Relaxed structures: Cd2ZnTe3

A uniaxial stress strained Cd2ZnTe3 along [001]. Positive strain is tensile. Indices refer to the conventional cell of the ordered crystal (Cm). On the cubic axes of the simpler crystal in which Zn and Cd aren't told apart, [001] is of the type <211>. The atoms and the rest of the lattice relaxed, so that the only stress is the imposed one.

Cd2ZnTe3 (Cm), relaxed in PBE (VASP):
{"group": "Cm", "cell": {"a": 23.77, "b": 4.577, "c": 7.937, "beta": 109.42}, "sites": [["Cd", "2a", 0.0008, 0, 0.0001], ["Cd", "2a", 0.1645, 0.5, 0.9935], ["Cd", "2a", 0.3335, 0, 0.9987], ["Cd", "2a", 0.3347, 0.5, 0.5039], ["Te", "2a", 0.123, 0.5, 0.6098], ["Te", "2a", 0.1272, 0, 0.1419], ["Te", "2a", 0.2854, 0, 0.62], ["Te", "2a", 0.2909, 0.5, 0.1253], ["Te", "2a", 0.46, 0, 0.1396], ["Te", "2a", 0.4634, 0.5, 0.6167], ["Zn", "2a", 0.0021, 0.5, 0.4994], ["Zn", "2a", 0.1646, 0, 0.5009]]}

Cd2ZnTe3 (Cm), relaxed in BLYP+D3 (SIESTA):
{"group": "Cm", "cell": {"a": 23.755, "b": 4.565, "c": 7.928, "beta": 109.47}, "sites": [["Cd", "2a", 0.0011, 0, 0.0014], ["Cd", "2a", 0.1645, 0.5, 0.9908], ["Cd", "2a", 0.3332, 0, 0.9992], ["Cd", "2a", 0.3353, 0.5, 0.5059], ["Te", "2a", 0.123, 0.5, 0.6095], ["Te", "2a", 0.1272, 0, 0.1387], ["Te", "2a", 0.2861, 0, 0.6214], ["Te", "2a", 0.2908, 0.5, 0.127], ["Te", "2a", 0.4594, 0, 0.1375], ["Te", "2a", 0.4631, 0.5, 0.6189], ["Zn", "2a", 0.0014, 0.5, 0.4993], ["Zn", "2a", 0.1648, 0, 0.5004]]}

Cd2ZnTe3 (Cm), -1% uniaxial strain along [001], relaxed in PBE (VASP):
{"group": "Cm", "cell": {"a": 23.747, "b": 4.596, "c": 7.857, "beta": 108.91}, "sites": [["Cd", "2a", 0.001, 0, 0.0008], ["Cd", "2a", 0.1647, 0.5, 0.9944], ["Cd", "2a", 0.3336, 0, 0.9995], ["Cd", "2a", 0.3349, 0.5, 0.5051], ["Te", "2a", 0.1229, 0.5, 0.6091], ["Te", "2a", 0.127, 0, 0.1412], ["Te", "2a", 0.2852, 0, 0.6191], ["Te", "2a", 0.2908, 0.5, 0.1247], ["Te", "2a", 0.4598, 0, 0.1388], ["Te", "2a", 0.4632, 0.5, 0.6159], ["Zn", "2a", 0.0022, 0.5, 0.4998], ["Zn", "2a", 0.1647, 0, 0.5016]]}

Cd2ZnTe3 (Cm), -1% uniaxial strain along [001], relaxed in BLYP+D3 (SIESTA):
{"group": "Cm", "cell": {"a": 23.714, "b": 4.589, "c": 7.849, "beta": 108.89}, "sites": [["Cd", "2a", 0.0015, 0, 0.0033], ["Cd", "2a", 0.1649, 0.5, 0.9912], ["Cd", "2a", 0.3333, 0, 0], ["Cd", "2a", 0.3354, 0.5, 0.5076], ["Te", "2a", 0.1227, 0.5, 0.6082], ["Te", "2a", 0.1273, 0, 0.1374], ["Te", "2a", 0.2857, 0, 0.6206], ["Te", "2a", 0.2909, 0.5, 0.1266], ["Te", "2a", 0.4593, 0, 0.1363], ["Te", "2a", 0.463, 0.5, 0.6188], ["Zn", "2a", 0.0013, 0.5, 0.4995], ["Zn", "2a", 0.1647, 0, 0.5004]]}

Cd2ZnTe3 (Cm), -0.5% uniaxial strain along [001], relaxed in PBE (VASP):
{"group": "Cm", "cell": {"a": 23.759, "b": 4.586, "c": 7.897, "beta": 109.17}, "sites": [["Cd", "2a", 0.0009, 0, 0.0005], ["Cd", "2a", 0.1646, 0.5, 0.994], ["Cd", "2a", 0.3335, 0, 0.9991], ["Cd", "2a", 0.3348, 0.5, 0.5045], ["Te", "2a", 0.123, 0.5, 0.6095], ["Te", "2a", 0.1271, 0, 0.1416], ["Te", "2a", 0.2853, 0, 0.6196], ["Te", "2a", 0.2908, 0.5, 0.125], ["Te", "2a", 0.4599, 0, 0.1392], ["Te", "2a", 0.4633, 0.5, 0.6163], ["Zn", "2a", 0.0022, 0.5, 0.4996], ["Zn", "2a", 0.1646, 0, 0.5013]]}

Cd2ZnTe3 (Cm), -0.5% uniaxial strain along [001], relaxed in BLYP+D3 (SIESTA):
{"group": "Cm", "cell": {"a": 23.733, "b": 4.577, "c": 7.888, "beta": 109.18}, "sites": [["Cd", "2a", 0.0013, 0, 0.0022], ["Cd", "2a", 0.1647, 0.5, 0.9911], ["Cd", "2a", 0.3332, 0, 0.9995], ["Cd", "2a", 0.3353, 0.5, 0.5067], ["Te", "2a", 0.1229, 0.5, 0.609], ["Te", "2a", 0.1273, 0, 0.1381], ["Te", "2a", 0.2859, 0, 0.6209], ["Te", "2a", 0.2909, 0.5, 0.1268], ["Te", "2a", 0.4593, 0, 0.1369], ["Te", "2a", 0.463, 0.5, 0.6187], ["Zn", "2a", 0.0014, 0.5, 0.4995], ["Zn", "2a", 0.1647, 0, 0.5005]]}

Cd2ZnTe3 (Cm), +0.5% uniaxial strain along [001], relaxed in PBE (VASP):
{"group": "Cm", "cell": {"a": 23.763, "b": 4.567, "c": 7.976, "beta": 109.54}, "sites": [["Cd", "2a", 0.1655, 0, 0.8343], ["Cd", "2a", 0.1666, 0.5, 0.3315], ["Cd", "2a", 0.3356, 0, 0.6643], ["Cd", "2a", 0.4993, 0.5, 0.9984], ["Te", "2a", 0.0366, 0, 0.6903], ["Te", "2a", 0.0399, 0.5, 0.22], ["Te", "2a", 0.209, 0, 0.5437], ["Te", "2a", 0.2145, 0.5, 0.0494], ["Te", "2a", 0.3727, 0.5, 0.8877], ["Te", "2a", 0.3769, 0, 0.3639], ["Zn", "2a", 0.3354, 0.5, 0.1714], ["Zn", "2a", 0.4979, 0, 0.4951]]}

Cd2ZnTe3 (Cm), +0.5% uniaxial strain along [001], relaxed in BLYP+D3 (SIESTA):
{"group": "Cm", "cell": {"a": 23.726, "b": 4.554, "c": 7.968, "beta": 109.45}, "sites": [["Cd", "2a", 0.1647, 0, 0.8345], ["Cd", "2a", 0.1671, 0.5, 0.3329], ["Cd", "2a", 0.3358, 0, 0.6616], ["Cd", "2a", 0.4991, 0.5, 0.9998], ["Te", "2a", 0.0366, 0, 0.6932], ["Te", "2a", 0.0407, 0.5, 0.2193], ["Te", "2a", 0.2092, 0, 0.5457], ["Te", "2a", 0.2136, 0.5, 0.049], ["Te", "2a", 0.3727, 0.5, 0.8847], ["Te", "2a", 0.3768, 0, 0.363], ["Zn", "2a", 0.335, 0.5, 0.17], ["Zn", "2a", 0.4986, 0, 0.4962]]}

Cd2ZnTe3 (Cm), +1% uniaxial strain along [001], relaxed in PBE (VASP):
{"group": "Cm", "cell": {"a": 23.734, "b": 4.558, "c": 8.016, "beta": 109.52}, "sites": [["Cd", "2a", 0.0006, 0, 0.0017], ["Cd", "2a", 0.1643, 0.5, 0.3359], ["Cd", "2a", 0.3333, 0, 0.6688], ["Cd", "2a", 0.3344, 0.5, 0.1661], ["Te", "2a", 0.1232, 0.5, 0.636], ["Te", "2a", 0.1273, 0, 0.1121], ["Te", "2a", 0.2856, 0, 0.9504], ["Te", "2a", 0.291, 0.5, 0.4561], ["Te", "2a", 0.4601, 0, 0.7797], ["Te", "2a", 0.4635, 0.5, 0.3094], ["Zn", "2a", 0.002, 0.5, 0.5049], ["Zn", "2a", 0.1645, 0, 0.8289]]}

Cd2ZnTe3 (Cm), +1% uniaxial strain along [001], relaxed in BLYP+D3 (SIESTA):
{"group": "Cm", "cell": {"a": 23.687, "b": 4.545, "c": 8.007, "beta": 109.4}, "sites": [["Cd", "2a", 0.1646, 0, 0.8336], ["Cd", "2a", 0.1674, 0.5, 0.333], ["Cd", "2a", 0.3362, 0, 0.6616], ["Cd", "2a", 0.4993, 0.5, 0.0005], ["Te", "2a", 0.0364, 0, 0.6936], ["Te", "2a", 0.0408, 0.5, 0.2201], ["Te", "2a", 0.2094, 0, 0.546], ["Te", "2a", 0.2133, 0.5, 0.0488], ["Te", "2a", 0.3728, 0.5, 0.8852], ["Te", "2a", 0.3766, 0, 0.3625], ["Zn", "2a", 0.3348, 0.5, 0.1693], ["Zn", "2a", 0.4985, 0, 0.4959]]}

Cd2ZnTe3 (Cm), +1% uniaxial strain along [001], other dimensions held, relaxed in PBE (VASP):
{"group": "Cm", "cell": {"a": 23.797, "b": 4.577, "c": 8.016, "beta": 109.6}, "sites": [["Cd", "2a", 0.0007, 0, 0.9998], ["Cd", "2a", 0.1644, 0.5, 0.9928], ["Cd", "2a", 0.3333, 0, 0.9979], ["Cd", "2a", 0.3344, 0.5, 0.5026], ["Te", "2a", 0.1232, 0.5, 0.6104], ["Te", "2a", 0.1273, 0, 0.1424], ["Te", "2a", 0.2856, 0, 0.6208], ["Te", "2a", 0.291, 0.5, 0.1258], ["Te", "2a", 0.4601, 0, 0.1406], ["Te", "2a", 0.4634, 0.5, 0.6176], ["Zn", "2a", 0.002, 0.5, 0.4992], ["Zn", "2a", 0.1646, 0, 0.5001]]}

Cd2ZnTe3 (Cm), +1% uniaxial strain along [001], other dimensions held, relaxed in BLYP+D3 (SIESTA):
{"group": "Cm", "cell": {"a": 23.774, "b": 4.565, "c": 8.007, "beta": 109.62}, "sites": [["Cd", "2a", 0.0006, 0, 0.0013], ["Cd", "2a", 0.1639, 0.5, 0.9903], ["Cd", "2a", 0.3328, 0, 0.9975], ["Cd", "2a", 0.3352, 0.5, 0.5033], ["Te", "2a", 0.1235, 0.5, 0.6105], ["Te", "2a", 0.1272, 0, 0.14], ["Te", "2a", 0.2867, 0, 0.6216], ["Te", "2a", 0.2907, 0.5, 0.1264], ["Te", "2a", 0.4594, 0, 0.1389], ["Te", "2a", 0.4634, 0.5, 0.6206], ["Zn", "2a", 0.0016, 0.5, 0.4995], ["Zn", "2a", 0.1651, 0, 0.5]]}
